Orthorhombic C8O4Te2 from first principles

C8O4Te2 was derived from C8O4Se2 (Pnnm) by replacing Se by Te.

Structure relaxed by r2SCAN+D3(BJ) in our DFT code. Relaxed separately: the hybrid HSE06+D3 (VASP) and rVV10 (our DFT code).

Computing times, on virtual CPUs of a shared AMD EPYC server
Method | k-points | One run
r2SCAN+D3(BJ) (our DFT code) | 5×2×2 | 69 s on 1 CPU
r2SCAN+D3(BJ) (VASP) | 5×2×2 | not given
rVV10 (our DFT code) | 5×2×2 | 50 s on 1 CPU
r2SCAN+D4 (our DFT code) | 5×2×2 | 33 s on 1 CPU
HLE17 (VASP) | 5×2×2 | not given
HSE06+D3 (VASP) | 4×2×2 | not given
DD-RSH-CAM (VASP) | 3×1×1 | not given
One run is the wall time to compute the 28-atom cell from scratch, at fixed geometry with those k-points, plus any analysis of its bands, orbitals and charges, which differs between methods. One run of DD-RSH-CAM (VASP) leaves out the run for its permittivity. Semilocal runs correct the energies, forces and stresses of HSE06+D3 (VASP) for a coarse k-mesh, and a single run's time leaves them out.

Spin-orbit coupling is left out of the properties listed below, though the crystal holds Te. The formation energy's elemental references include diamond-cubic C. HSE06+D3 (VASP): In tests on layered crystals, this functional mostly had a layer's own lattice within 1%, but put the layers 2 to 3% too far apart. The HSE06+D3 k-mesh is coarse, which can put its gap about 0.05 eV off.

Orthorhombic, Pnnm (No. 58), with a = 4.245 Å, b = 8.759 Å, c = 12.163 Å
C 8h (0.917, 0.068, 0.1222), 8h (0.409, 0.424, 0.2551)
O 8h (0.309, 0.339, 0.1858)
Te 4g (0.737, 0.208, 0)

At 0 K, rVV10 finds no imaginary vibration at the zone centre.

Band gap (eV): r2SCAN+D3(BJ) gives 0.89, HSE06+D3 gives 1.65, rVV10 gives 0.59
Formation energy (eV/atom): r2SCAN+D3(BJ) gives 0.011, rVV10 gives −0.051
Volume per atom (Å³): r2SCAN+D3(BJ) gives 16.15, HSE06+D3 gives 17.00, rVV10 gives 16.01
Bulk modulus (GPa): rVV10 gives 15
Harmonic-mean electron mass (m_e): r2SCAN+D3(BJ) gives 1.508, rVV10 gives 1.397
Harmonic-mean hole mass (m_e): r2SCAN+D3(BJ) gives 0.65, rVV10 gives 0.60

In r2SCAN+D3(BJ) the gap is direct; the valence edge is mainly Te p; the conduction edge is mainly C p. The hybrid DD-RSH-CAM in the program VASP disagrees on the band gap, giving 2.44 eV. HLE17 in the program VASP disagrees on the harmonic-mean electron mass, giving 2.045 m_e. The machine-learned potential MACE-MPA-0+D3(BJ) has no result, as it relaxes the parent to another structure.